Relaxed structures: LiPN2

In LiPN2, every Li atom was replaced by Na or Ag. Each began in the structure of LiPN2, and the atoms and the lattice relaxed within its symmetry.

LiPN2 (I-42d), relaxed in PBE (GPAW):
{"group": "I-42d", "cell": {"a": 4.583, "c": 7.311}, "sites": [["Li", "4b", 0, 0, 0.5], ["N", "8d", 0.1687, 0.25, 0.125], ["P", "4a", 0, 0, 0]]}

AgPN2 (I-42d), relaxed in PBEsol (Quantum ESPRESSO):
{"group": "I-42d", "cell": {"a": 4.813, "c": 7.534}, "sites": [["Ag", "4b", 0, 0, 0.5], ["N", "8d", 0.129, 0.25, 0.125], ["P", "4a", 0, 0, 0]]}

AgPN2 (I-42d), relaxed in PBE (GPAW):
{"group": "I-42d", "cell": {"a": 4.895, "c": 7.563}, "sites": [["Ag", "4b", 0, 0, 0.5], ["N", "8d", 0.1249, 0.25, 0.125], ["P", "4a", 0, 0, 0]]}
